Relaxed structures: CoNiCuSi

In CoNiCuSi, one Co atom in 8 was replaced by Mn, Ir or Au. All runs used one cell of 32 atoms, in which the atoms and the lattice relaxed.

CoNiCuSi (F-43m), spin-polarized, relaxed in PBEsol:
{"group": "F-43m", "cell": {"a": 5.526}, "sites": [["Co", "4a", 0, 0, 0], ["Cu", "4d", 0.25, 0.25, 0.75], ["Ni", "4b", 0, 0, 0.5], ["Si", "4c", 0.25, 0.25, 0.25]]}

Mn substituting for Co in CoNiCuSi (F-43m), 1 in 8, spin-polarized, relaxed in PBEsol:
{"group": "F-43m", "cell": {"a": 11.061}, "sites": [["Co", "4b", 0, 0, 0.5], ["Co", "24g", 0.0008, 0.25, 0.25], ["Cu", "16e", 0.1253, 0.1253, 0.1253], ["Cu", "16e", 0.1253, 0.1253, 0.6253], ["Mn", "4a", 0, 0, 0], ["Ni", "4c", 0.25, 0.25, 0.25], ["Ni", "4d", 0.25, 0.25, 0.75], ["Ni", "24f", 0, 0, 0.2508], ["Si", "16e", 0.1252, 0.1252, 0.3748], ["Si", "16e", 0.1252, 0.1252, 0.8748]]}

Mn substituting for Co in CoNiCuSi (F-43m), 1 in 8, spin-polarized, relaxed in r2SCAN (doubtful):
{"group": "F-43m", "cell": {"a": 11.165}, "sites": [["Co", "4b", 0, 0, 0.5], ["Co", "24g", 0.0015, 0.25, 0.25], ["Cu", "16e", 0.1244, 0.1244, 0.6244], ["Cu", "16e", 0.1264, 0.1264, 0.1264], ["Mn", "4a", 0, 0, 0], ["Ni", "4c", 0.25, 0.25, 0.25], ["Ni", "4d", 0.25, 0.25, 0.75], ["Ni", "24f", 0, 0, 0.2468], ["Si", "16e", 0.124, 0.124, 0.376], ["Si", "16e", 0.1301, 0.1301, 0.8699]]}

Ir substituting for Co in CoNiCuSi (F-43m), 1 in 8, spin-polarized, relaxed in PBEsol:
{"group": "F-43m", "cell": {"a": 11.111}, "sites": [["Co", "4b", 0, 0, 0.5], ["Co", "24g", 0.0014, 0.25, 0.75], ["Cu", "16e", 0.1247, 0.1247, 0.6247], ["Cu", "16e", 0.129, 0.129, 0.129], ["Ir", "4a", 0, 0, 0], ["Ni", "4c", 0.25, 0.25, 0.25], ["Ni", "4d", 0.25, 0.25, 0.75], ["Ni", "24f", 0, 0, 0.25], ["Si", "16e", 0.125, 0.125, 0.375], ["Si", "16e", 0.128, 0.128, 0.872]]}

Ir substituting for Co in CoNiCuSi (F-43m), 1 in 8, spin-polarized, relaxed in r2SCAN (doubtful):
{"group": "F-43m", "cell": {"a": 11.181}, "sites": [["Co", "4b", 0, 0, 0.5], ["Co", "24g", 0.0016, 0.25, 0.75], ["Cu", "16e", 0.1245, 0.1245, 0.6245], ["Cu", "16e", 0.1293, 0.1293, 0.1293], ["Ir", "4a", 0, 0, 0], ["Ni", "4c", 0.25, 0.25, 0.25], ["Ni", "4d", 0.25, 0.25, 0.75], ["Ni", "24f", 0, 0, 0.2491], ["Si", "16e", 0.1253, 0.1253, 0.3747], ["Si", "16e", 0.1273, 0.1273, 0.8727]]}

Au substituting for Co in CoNiCuSi (F-43m), 1 in 8, spin-polarized, relaxed in PBEsol:
{"group": "F-43m", "cell": {"a": 11.155}, "sites": [["Au", "4a", 0, 0, 0], ["Co", "4b", 0, 0, 0.5], ["Co", "24g", 0.0012, 0.25, 0.75], ["Cu", "16e", 0.1244, 0.1244, 0.6244], ["Cu", "16e", 0.1292, 0.1292, 0.1292], ["Ni", "4c", 0.25, 0.25, 0.25], ["Ni", "4d", 0.25, 0.25, 0.75], ["Ni", "24f", 0, 0, 0.2505], ["Si", "16e", 0.1246, 0.1246, 0.3754], ["Si", "16e", 0.1321, 0.1321, 0.8679]]}

Au substituting for Co in CoNiCuSi (F-43m), 1 in 8, spin-polarized, relaxed in r2SCAN (doubtful):
{"group": "F-43m", "cell": {"a": 11.224}, "sites": [["Au", "4a", 0, 0, 0], ["Co", "4b", 0, 0, 0.5], ["Co", "24g", 0.0011, 0.25, 0.75], ["Cu", "16e", 0.1246, 0.1246, 0.6246], ["Cu", "16e", 0.1294, 0.1294, 0.1294], ["Ni", "4c", 0.25, 0.25, 0.25], ["Ni", "4d", 0.25, 0.25, 0.75], ["Ni", "24f", 0, 0, 0.2502], ["Si", "16e", 0.1258, 0.1258, 0.3742], ["Si", "16e", 0.1317, 0.1317, 0.8683]]}
